Crystal record: Sc8As2SeS5 (Immm)

Sc8As2SeS5 was modelled from Sc4AsSe3 (Cmmm) by replacing 83.3% of the Se by S in an ordered pattern.

How was it computed?
We optimised the atoms and lattice with plane-wave r2SCAN in VASP, keeping the symmetry. For comparison we relaxed it with PBEsol (VASP) and the machine-learned potential PET-OMAD-S.

Computing times, on virtual CPUs of a shared Intel Xeon server
Method | k-points | One run
r2SCAN (VASP) | 6×6×6 | 2.9 min on 12 CPUs
PBEsol (VASP) | 6×6×6 | 1.9 min on 8 CPUs
PET-OMAD-S | n/a | under 1 s on 1 CPU
One run is the wall time to compute the 16-atom cell from scratch, at fixed geometry with those k-points, plus any analysis of its bands, orbitals and charges, which differs between methods.

The formation energy's elemental references include the S8 molecule. The density of states is a broadened average over interpolated bands, and can be 20% or more from the value at the Fermi level itself.

Where are the atoms?
The crystal is orthorhombic, Immm (No. 71), with a = 7.528 Å, b = 7.534 Å, c = 10.650 Å. Its sites are Sc 8n (0.253, 0.256, 0), 4i (0, 0, 0.2554), 4j (0, 1/2, 0.2487); As 2c (0, 0, 1/2), 2b (1/2, 0, 0); S 2d (0, 1/2, 0), 8k (1/4, 1/4, 1/4); Se 2a (0, 0, 0).

What does the calculation predict?
Method | Formation energy (eV/atom) | Volume per atom (Å³) | Bulk modulus (GPa) | Density of states within 0.4 eV of E_F (states/eV per atom)
r2SCAN | −1.957 | 18.88 | n/a | 0.48
PBEsol | −1.811 | 18.17 | n/a | 0.47
PET-OMAD-S | −1.849 | 18.09 | 97 | n/a

It has no band gap in r2SCAN, and the states at the Fermi level are mainly Sc d. r2SCAN in the program GPAW has no result, as it didn't converge within the allowed steps.

What is known of its stability?
At 0 K, PET-OMAD-S finds no imaginary vibration at the zone centre. Its r2SCAN energy of mixing from Sc4AsSe3 and Sc4AsS3 in the Cmmm structure is +7 meV/atom.